Relaxed structures: Mg2Pd3Zn

Films of Mg2Pd3Zn were cut with (110) or (101) faces. Each has the bulk's composition, and bare surfaces. Indices refer to the conventional cell of the ordered crystal (P4/mmm). On the cubic axes of the simpler crystal in which Mg and Zn aren't told apart, (110) is of the type {110} and (101) is of the type {310}. The in-plane lattice was held at the bulk's, and all atoms relaxed.

Mg2Pd3Zn (P4/mmm), relaxed in PBEsol (VASP):
{"group": "P4/mmm", "cell": {"a": 2.967, "c": 10.155}, "sites": [["Mg", "2g", 0, 0, 0.1716], ["Pd", "1c", 0.5, 0.5, 0], ["Pd", "2h", 0.5, 0.5, 0.3463], ["Zn", "1b", 0, 0, 0.5]]}

The (110) surface of Mg2Pd3Zn (P4/mmm), 8.4 Å film, relaxed in r2SCAN (VASP):
24
Lattice="10.118 0 0 0 4.2299 0 0 0 19.2943" pbc="T T F"
Mg 1.77 2.115 6.308
Mg 8.348 2.115 6.308
Zn 5.059 2.115 6.416
Pd 0 0 6.558
Pd 3.546 0 6.617
Pd 6.572 0 6.617
Pd 0 2.115 8.537
Mg 1.716 0 8.583
Mg 8.402 0 8.583
Pd 3.442 2.115 8.577
Pd 6.676 2.115 8.577
Zn 5.059 0 8.685
Zn 5.059 2.115 10.609
Pd 3.442 0 10.718
Pd 6.676 0 10.718
Mg 1.716 2.115 10.712
Mg 8.402 2.115 10.712
Pd 0 0 10.758
Pd 0 2.115 12.736
Pd 3.546 2.115 12.677
Pd 6.572 2.115 12.677
Zn 5.059 0 12.879
Mg 1.77 0 12.986
Mg 8.348 0 12.986

The (110) surface of Mg2Pd3Zn (P4/mmm), 8.4 Å film, relaxed in PBEsol (VASP):
24
Lattice="10.1542 0 0 0 4.1965 0 0 0 19.2943" pbc="T T F"
Mg 1.786 2.098 6.315
Mg 8.369 2.098 6.315
Zn 5.077 2.098 6.417
Pd 0 0 6.599
Pd 3.577 0 6.645
Pd 6.577 0 6.645
Pd 0 2.098 8.543
Mg 1.733 0 8.594
Mg 8.421 0 8.594
Pd 3.468 2.098 8.578
Pd 6.687 2.098 8.578
Zn 5.077 0 8.701
Zn 5.077 2.098 10.594
Pd 3.468 0 10.717
Pd 6.687 0 10.717
Mg 1.733 2.098 10.701
Mg 8.421 2.098 10.701
Pd 0 0 10.751
Pd 3.577 2.098 12.649
Pd 6.577 2.098 12.649
Pd 0 2.098 12.696
Zn 5.077 0 12.878
Mg 1.786 0 12.98
Mg 8.369 0 12.98

The (101) surface of Mg2Pd3Zn (P4/mmm), 11.4 Å film, relaxed in r2SCAN (VASP):
24
Lattice="10.5508 0 0 0 2.991 0 0 0 23.5175" pbc="T T F"
Mg 1.704 0 6.548
Pd 6.796 1.495 6.642
Zn 4.895 0 7.432
Pd 10.326 1.495 7.535
Mg 8.191 0 8.299
Pd 2.987 1.495 8.372
Pd 5.994 1.495 9.343
Mg 0.898 0 9.43
Zn 4.026 0 10.29
Pd 9.319 1.495 10.314
Mg 7.246 0 11.244
Pd 2.126 1.495 11.354
Pd 5.104 1.495 12.164
Mg 10.534 0 12.274
Zn 3.204 0 13.227
Pd 8.461 1.495 13.203
Mg 6.332 0 14.087
Pd 1.236 1.495 14.175
Pd 4.243 1.495 15.146
Mg 9.59 0 15.218
Pd 7.455 1.495 15.983
Zn 2.335 0 16.085
Pd 0.434 1.495 16.876
Mg 5.526 0 16.97

The (101) surface of Mg2Pd3Zn (P4/mmm), 11.4 Å film, relaxed in PBEsol (VASP):
24
Lattice="10.5789 0 0 0 2.9673 0 0 0 23.5175" pbc="T T F"
Mg 1.679 0 6.57
Pd 6.749 1.484 6.674
Zn 4.85 0 7.448
Pd 10.332 1.484 7.585
Mg 8.187 0 8.307
Pd 2.962 1.484 8.407
Pd 5.97 1.484 9.34
Mg 0.892 0 9.467
Zn 4.022 0 10.29
Pd 9.336 1.484 10.33
Mg 7.252 0 11.231
Pd 2.148 1.484 11.374
Pd 5.101 1.484 12.144
Mg 10.576 0 12.287
Zn 3.227 0 13.228
Pd 8.492 1.484 13.188
Mg 6.357 0 14.051
Pd 1.28 1.484 14.177
Pd 4.287 1.484 15.111
Mg 9.641 0 15.211
Pd 7.496 1.484 15.932
Zn 2.399 0 16.069
Pd 0.5 1.484 16.843
Mg 5.57 0 16.947
